Computed properties of RhPbS (P21/c)

This crystal was derived from RhSnS (P21/c) by replacing Sn by Pb.

Method
The geometry is from r2SCAN (VASP, 500 eV cutoff) under symmetry constraints. Values from PBEsol (VASP), the machine-learned potential PET-MAD-S 1.6 and LDA (GPAW) follow a separate relaxation.

Computing times, on virtual CPUs of a shared AMD EPYC server
Method | k-points | One run
r2SCAN (VASP) | 6×5×6 | not given
PBEsol (VASP) | 6×5×6 | not given
LDA (GPAW) | 6×5×6 | 4 min on 8 CPUs
MS-PBEl (VASP) | 6×5×6 | not given
SCAN (VASP) | 6×5×6 | not given
PET-MAD-S 1.6 | n/a | under 1 s on 1 CPU
One run is the wall time to compute the 12-atom cell from scratch, at fixed geometry with those k-points, plus any analysis of its bands, orbitals and charges, which differs between methods.

The formation energy's elemental references include the S8 molecule. Optical values are for the mean permittivity over polarisations, from direct transitions, broadened by 0.1 eV or more, and lack excitons, local fields and phonons. They have a k-mesh of their own (8×8×8), which can leave them a few per cent off. In tests on known crystals, the index and extinction at 193 nm were typically 0.1 off, and at times 0.6.

Properties
Property | Method and value
Formation energy (eV/atom) | r2SCAN gives −0.480, PBEsol gives −0.429, PET-MAD-S 1.6 gives −0.487, LDA gives −0.507
Volume per atom (Å³) | r2SCAN gives 19.95, PBEsol gives 19.42, PET-MAD-S 1.6 gives 19.99, LDA gives 18.97
Reflectance at 589 nm (%) | r2SCAN gives 52.9, PBEsol gives 54.2
Refractive index at 589 nm | r2SCAN gives 3.99, PBEsol gives 4.13
Extinction coefficient at 193 nm | r2SCAN gives 1.83, PBEsol gives 1.81
Bulk modulus (GPa) | PET-MAD-S 1.6 gives 100

It has no band gap in r2SCAN.

Stability
At 0 K, PET-MAD-S 1.6 finds no imaginary vibration at the zone centre.

Structure
data_RhPbS
_symmetry_space_group_name_H-M 'P21/c'
_symmetry_Int_Tables_number 14
_cell_length_a 6.403
_cell_length_b 6.307
_cell_length_c 6.43
_cell_angle_alpha 90
_cell_angle_beta 112.78
_cell_angle_gamma 90
loop_
_atom_site_label
_atom_site_fract_x
_atom_site_fract_y
_atom_site_fract_z
S1 0.1482 0.6353 0.3285
Rh1 0.1919 0.9779 0.1939
Pb1 0.3504 0.3619 0.1287